Relaxed structures: NaCl

In NaCl, a fraction x of the Na atoms was replaced by K. Every composition used one cell of 8 atoms with 4 of these sites, and the atoms and the lattice relaxed.

KNa3Cl4 (Pm-3m), relaxed in PBEsol (Quantum ESPRESSO):
{"group": "Pm-3m", "cell": {"a": 5.81}, "sites": [["Cl", "1b", 0.5, 0.5, 0.5], ["Cl", "3d", 0, 0, 0.5], ["K", "1a", 0, 0, 0], ["Na", "3c", 0, 0.5, 0.5]]}

KNa3Cl4 (Pm-3m), relaxed in PBE (VASP):
{"group": "Pm-3m", "cell": {"a": 5.91}, "sites": [["Cl", "1b", 0.5, 0.5, 0.5], ["Cl", "3d", 0, 0, 0.5], ["K", "1a", 0, 0, 0], ["Na", "3c", 0, 0.5, 0.5]]}

KNa3Cl4 (Pm-3m), relaxed in WC (SIESTA):
{"group": "Pm-3m", "cell": {"a": 5.842}, "sites": [["Cl", "1b", 0.5, 0.5, 0.5], ["Cl", "3d", 0, 0, 0.5], ["K", "1a", 0, 0, 0], ["Na", "3c", 0, 0.5, 0.5]]}

KNaCl2 (P4/mmm), relaxed in PBEsol (Quantum ESPRESSO):
{"group": "P4/mmm", "cell": {"a": 4.224, "c": 5.97}, "sites": [["Cl", "1b", 0, 0, 0.5], ["Cl", "1c", 0.5, 0.5, 0], ["K", "1a", 0, 0, 0], ["Na", "1d", 0.5, 0.5, 0.5]]}

KNaCl2 (P4/mmm), relaxed in PBE (VASP):
{"group": "P4/mmm", "cell": {"a": 4.311, "c": 6.091}, "sites": [["Cl", "1b", 0, 0, 0.5], ["Cl", "1c", 0.5, 0.5, 0], ["K", "1a", 0, 0, 0], ["Na", "1d", 0.5, 0.5, 0.5]]}

K3NaCl4 (Pm-3m), relaxed in PBEsol (Quantum ESPRESSO):
{"group": "Pm-3m", "cell": {"a": 6.107}, "sites": [["Cl", "1a", 0, 0, 0], ["Cl", "3c", 0, 0.5, 0.5], ["K", "3d", 0, 0, 0.5], ["Na", "1b", 0.5, 0.5, 0.5]]}

K3NaCl4 (Pm-3m), relaxed in PBE (VASP):
{"group": "Pm-3m", "cell": {"a": 6.248}, "sites": [["Cl", "1a", 0, 0, 0], ["Cl", "3c", 0, 0.5, 0.5], ["K", "3d", 0, 0, 0.5], ["Na", "1b", 0.5, 0.5, 0.5]]}
